Relaxed structures: Sn2Si5C2Ge5

One point defect at a time was put into Sn2Si5C2Ge5: C vacancy (next to 3 Si and 1 Sn); Ge-on-Si antisite (site 3 of 5); Ge-on-Sn antisite (next to 4 Ge). The perfect cell has 28 atoms. Its lattice was held, and the atoms relaxed.

Sn2Si5C2Ge5 (P1), relaxed in r2SCAN:
28
Lattice="-6.3171 1.8788 0 0.0008 7.5182 0.0008 1.1479 -3.7601 -11.2981" pbc="T T T"
Sn 0.815 0.001 -10.998
Sn 0.815 3.76 -10.998
C -1.39 -0.002 -10.905
C -1.39 3.757 -10.904
Si -1.714 -1.881 -9.985
Si -1.713 1.878 -9.984
Ge -3.903 1.878 -8.955
Ge -3.903 5.637 -8.954
Ge -0.618 -1.88 -7.817
Ge -0.617 1.879 -7.816
Si -4.423 -0.001 -7.623
Si -4.422 3.758 -7.623
Si -1.5 -0.001 -6.635
Si -1.499 3.758 -6.635
C -3.336 -0.001 -6.016
C -3.336 3.758 -6.015
Si -3.803 1.878 -5.126
Si -3.803 5.637 -5.126
Ge 0.141 -0.002 -4.932
Ge 0.142 3.758 -4.931
Sn -0.466 1.878 -3.339
Sn -0.465 5.637 -3.338
Ge -2.991 1.878 -2.795
Ge -2.99 5.638 -2.795
Si -3.328 3.758 -1.345
Si -3.328 7.517 -1.344
Ge -5.646 3.761 -1.088
Ge -5.646 7.52 -1.088

Sn2Si5C2Ge5 (P1), relaxed in PBEsol:
28
Lattice="-6.3099 1.8636 -0.0061 0 7.4544 -0.0001 1.1365 -3.7271 -11.2633" pbc="T T T"
C -1.41 -0.001 -10.864
Sn 0.793 0.006 -10.92
C -1.41 3.726 -10.864
Sn 0.793 3.733 -10.92
Si -1.722 -1.864 -9.982
Si -1.722 1.863 -9.982
Ge -3.885 1.862 -8.903
Ge -3.885 5.59 -8.903
Ge -0.625 -1.864 -7.817
Ge -0.625 1.864 -7.817
Si -4.435 -0.001 -7.566
Si -4.435 3.726 -7.566
Si -1.528 0 -6.635
Si -1.528 3.727 -6.635
C -3.337 0 -5.973
C -3.337 3.727 -5.973
Si -3.781 1.863 -5.135
Si -3.781 5.59 -5.135
Ge 0.151 -0.002 -4.968
Ge 0.151 3.725 -4.968
Sn -0.47 1.862 -3.34
Sn -0.47 5.589 -3.34
Ge -3.005 1.862 -2.803
Ge -3.005 5.589 -2.803
Si -3.316 3.726 -1.338
Si -3.316 7.453 -1.338
Ge -5.637 3.733 -1.088
Ge -5.637 7.461 -1.088

Sn2Si5C2Ge5 (P1), relaxed in r2SCAN+rVV10:
28
Lattice="-6.2974 1.8693 0.0003 0.0053 7.4951 0.0053 1.1409 -3.7547 -11.2748" pbc="T T T"
Sn 0.81 -0.006 -10.968
Sn 0.813 3.742 -10.965
C -1.391 -0.009 -10.878
C -1.388 3.738 -10.875
Si -1.712 -1.881 -9.968
Si -1.709 1.867 -9.965
Ge -3.889 1.866 -8.932
Ge -3.887 5.613 -8.929
Ge -0.617 -1.88 -7.806
Ge -0.614 1.868 -7.803
Si -4.413 -0.008 -7.602
Si -4.41 3.739 -7.6
Si -1.497 -0.006 -6.622
Si -1.494 3.741 -6.62
C -3.327 -0.008 -5.997
C -3.325 3.74 -5.994
Si -3.788 1.867 -5.114
Si -3.785 5.615 -5.111
Ge 0.143 -0.004 -4.926
Ge 0.145 3.744 -4.923
Sn -0.463 1.869 -3.331
Sn -0.46 5.617 -3.328
Ge -2.984 1.87 -2.79
Ge -2.981 5.618 -2.788
Si -3.315 3.744 -1.341
Si -3.313 7.492 -1.338
Ge -5.628 3.745 -1.084
Ge -5.625 7.492 -1.081

A neutral C vacancy (next to 3 Si and 1 Sn) in Sn2Si5C2Ge5 (P1), 28-atom cell, relaxed in r2SCAN:
27
Lattice="-6.3171 1.8788 0 0.0008 7.5182 0.0008 1.1479 -3.7601 -11.2981" pbc="T T T"
Sn -0.896 0.104 -11.116
C -1.261 3.73 -10.936
Si -1.529 -2.156 -9.967
Si -1.502 2.23 -9.753
Ge -3.828 5.599 -9.203
Ge -3.774 2.041 -9.045
Si -4.321 0.033 -7.901
Ge -0.48 -1.869 -7.828
Ge -0.475 2.084 -7.574
Si -4.328 3.884 -7.635
Si -1.421 0.046 -6.705
Si -1.4 3.978 -6.413
C -3.311 -0.007 -6.234
C -3.254 4.104 -6.095
Si -3.816 1.644 -5.226
Si -3.749 5.805 -5.249
Ge 0.148 -0.053 -4.913
Ge 0.207 4.036 -4.655
Sn -0.486 1.921 -3.335
Ge -2.873 5.754 -2.983
Ge -3.079 1.586 -2.908
Sn -0.25 5.898 -2.798
Si -3.408 3.71 -1.972
Si -3.533 7.299 -1.215
Ge -5.568 3.959 -1.068
Ge -5.681 6.213 -0.072
Sn -0.194 7.345 -0.117

A neutral C vacancy (next to 3 Si and 1 Sn) in Sn2Si5C2Ge5 (P1), 28-atom cell, relaxed in PBEsol:
27
Lattice="-6.3099 1.8636 -0.0061 0 7.4544 -0.0001 1.1365 -3.7271 -11.2633" pbc="T T T"
Sn -0.911 0.096 -11.116
C -1.269 3.707 -10.923
Si -1.54 -2.136 -9.944
Si -1.526 2.209 -9.754
Ge -3.811 2.009 -9.058
Ge -3.812 5.563 -9.108
Ge -0.518 -1.883 -7.79
Si -4.346 0.043 -7.838
Ge -0.463 2.033 -7.59
Si -4.325 3.808 -7.593
Si -1.46 0.044 -6.707
Si -1.416 3.864 -6.394
C -3.317 0.048 -6.209
C -3.279 3.828 -5.988
Si -3.784 1.824 -5.274
Si -3.742 5.732 -5.242
Ge 0.149 -0.061 -4.945
Ge 0.212 3.982 -4.669
Sn -0.502 1.879 -3.288
Ge -2.812 5.738 -2.999
Ge -3.119 1.593 -2.932
Sn -0.158 5.841 -2.781
Si -3.434 3.715 -1.991
Si -3.517 7.264 -1.237
Ge -5.58 3.964 -1.005
Ge -5.679 6.299 -0.121
Sn -0.179 7.272 -0.039

A neutral Ge-on-Si antisite (site 3 of 5) in Sn2Si5C2Ge5 (P1), 28-atom cell, relaxed in r2SCAN:
28
Lattice="-6.3171 1.8788 0 0.0008 7.5182 0.0008 1.1479 -3.7601 -11.2981" pbc="T T T"
Sn 0.818 0.004 -10.987
Sn 0.816 3.759 -11.004
C -1.386 -0.001 -10.906
C -1.391 3.756 -10.915
Si -1.712 -1.886 -10.001
Si -1.714 1.884 -9.994
Ge -3.892 5.639 -8.965
Ge -3.899 1.876 -8.948
Ge -0.597 -1.925 -7.851
Ge -0.592 1.923 -7.845
Si -4.428 -0.008 -7.627
Si -4.409 3.765 -7.629
Ge -1.465 -0.002 -6.658
Si -1.503 3.76 -6.63
C -3.397 -0.005 -5.994
C -3.338 3.763 -6.017
Si -3.807 1.866 -5.119
Si -3.819 5.648 -5.122
Ge 0.158 0.004 -4.881
Ge 0.131 3.751 -4.929
Sn -0.472 1.89 -3.317
Sn -0.473 5.625 -3.329
Ge -2.995 1.878 -2.792
Ge -2.999 5.637 -2.797
Si -3.332 7.516 -1.35
Si -3.328 3.759 -1.345
Ge -5.643 3.768 -1.075
Ge -5.648 7.514 -1.085

A neutral Ge-on-Si antisite (site 3 of 5) in Sn2Si5C2Ge5 (P1), 28-atom cell, relaxed in PBEsol:
28
Lattice="-6.3099 1.8636 -0.0061 0 7.4544 -0.0001 1.1365 -3.7271 -11.2633" pbc="T T T"
C -1.406 0.001 -10.864
Sn 0.796 0.01 -10.904
C -1.411 3.724 -10.877
Sn 0.793 3.729 -10.929
Si -1.719 -1.87 -9.999
Si -1.724 1.869 -9.993
Ge -3.879 1.861 -8.894
Ge -3.874 5.591 -8.917
Ge -0.603 -1.913 -7.853
Ge -0.598 1.913 -7.849
Si -4.44 -0.01 -7.571
Si -4.422 3.735 -7.571
Ge -1.492 -0.001 -6.66
Si -1.533 3.728 -6.629
C -3.396 -0.005 -5.954
C -3.34 3.732 -5.972
Si -3.785 1.855 -5.128
Si -3.798 5.597 -5.13
Ge 0.14 3.716 -4.966
Ge 0.166 0.008 -4.912
Sn -0.479 1.877 -3.312
Sn -0.477 5.574 -3.333
Ge -3.013 1.863 -2.799
Ge -3.013 5.588 -2.806
Si -3.315 3.728 -1.336
Si -3.32 7.451 -1.346
Ge -5.633 3.744 -1.072
Ge -5.639 7.451 -1.087

A neutral Ge-on-Sn antisite (next to 4 Ge) in Sn2Si5C2Ge5 (P1), 28-atom cell, relaxed in r2SCAN:
28
Lattice="-6.3171 1.8788 0 0.0008 7.5182 0.0008 1.1479 -3.7601 -11.2981" pbc="T T T"
Sn 0.828 3.728 -11.062
Sn 0.823 0.037 -11.022
C -1.38 0.003 -10.898
C -1.392 3.751 -10.917
Si -1.71 -1.886 -9.987
Si -1.707 1.883 -9.961
Ge -3.911 1.891 -8.963
Ge -3.915 5.625 -8.985
Ge -0.631 -1.887 -7.81
Ge -0.622 1.884 -7.765
Si -4.434 -0.008 -7.646
Si -4.431 3.764 -7.618
Si -1.499 -0.016 -6.603
Si -1.505 3.773 -6.582
C -3.353 -0.011 -6.027
C -3.367 3.768 -6.002
Si -3.836 1.86 -5.111
Si -3.818 5.655 -5.108
Ge 0.098 -0.079 -4.836
Ge 0.112 3.834 -4.826
Ge -0.462 5.635 -3.368
Sn -0.461 1.878 -3.331
Ge -2.983 1.879 -2.789
Ge -2.844 5.638 -2.824
Si -3.299 3.776 -1.351
Si -3.321 7.499 -1.371
Ge -5.675 7.5 -1.253
Ge -5.621 3.783 -1.093

A neutral Ge-on-Sn antisite (next to 4 Ge) in Sn2Si5C2Ge5 (P1), 28-atom cell, relaxed in PBEsol:
28
Lattice="-6.3099 1.8636 -0.0061 0 7.4544 -0.0001 1.1365 -3.7271 -11.2633" pbc="T T T"
Sn 0.811 3.695 -11
C -1.399 0.004 -10.857
Sn 0.801 0.051 -10.95
C -1.407 3.719 -10.879
Si -1.714 -1.869 -9.983
Si -1.709 1.867 -9.954
Ge -3.895 1.874 -8.916
Ge -3.901 5.576 -8.943
Ge -0.637 -1.871 -7.808
Ge -0.628 1.87 -7.762
Si -4.443 -0.009 -7.595
Si -4.441 3.733 -7.568
Si -1.525 -0.015 -6.599
Si -1.533 3.742 -6.577
C -3.356 -0.008 -5.989
C -3.371 3.735 -5.962
Si -3.82 1.848 -5.12
Si -3.804 5.604 -5.113
Ge 0.103 -0.078 -4.863
Ge 0.117 3.8 -4.855
Ge -0.465 5.586 -3.368
Sn -0.469 1.862 -3.324
Ge -3.001 1.863 -2.796
Ge -2.85 5.589 -2.831
Si -3.31 7.432 -1.364
Si -3.291 3.746 -1.344
Ge -5.664 7.436 -1.258
Ge -5.616 3.763 -1.086

A neutral Ge-on-Sn antisite (next to 4 Ge) in Sn2Si5C2Ge5 (P1), 28-atom cell, relaxed in r2SCAN+rVV10:
28
Lattice="-6.2974 1.8693 0.0003 0.0053 7.4951 0.0053 1.1409 -3.7547 -11.2748" pbc="T T T"
Sn 0.818 0.031 -10.992
Sn 0.827 3.708 -11.031
C -1.38 -0.004 -10.871
C -1.389 3.732 -10.889
Si -1.707 -1.886 -9.969
Si -1.702 1.871 -9.94
Ge -3.9 5.6 -8.961
Ge -3.898 1.878 -8.94
Ge -0.63 -1.887 -7.799
Ge -0.62 1.874 -7.75
Si -4.424 -0.015 -7.626
Si -4.419 3.745 -7.595
Si -1.496 -0.022 -6.591
Si -1.5 3.756 -6.567
C -3.345 -0.017 -6.009
C -3.356 3.75 -5.981
Si -3.822 1.85 -5.098
Si -3.802 5.631 -5.092
Ge 0.099 -0.081 -4.829
Ge 0.115 3.82 -4.817
Ge -0.456 5.615 -3.359
Sn -0.459 1.869 -3.323
Ge -2.977 1.871 -2.784
Ge -2.832 5.618 -2.817
Si -3.305 7.473 -1.365
Si -3.286 3.763 -1.347
Ge -5.654 7.471 -1.248
Ge -5.604 3.768 -1.087
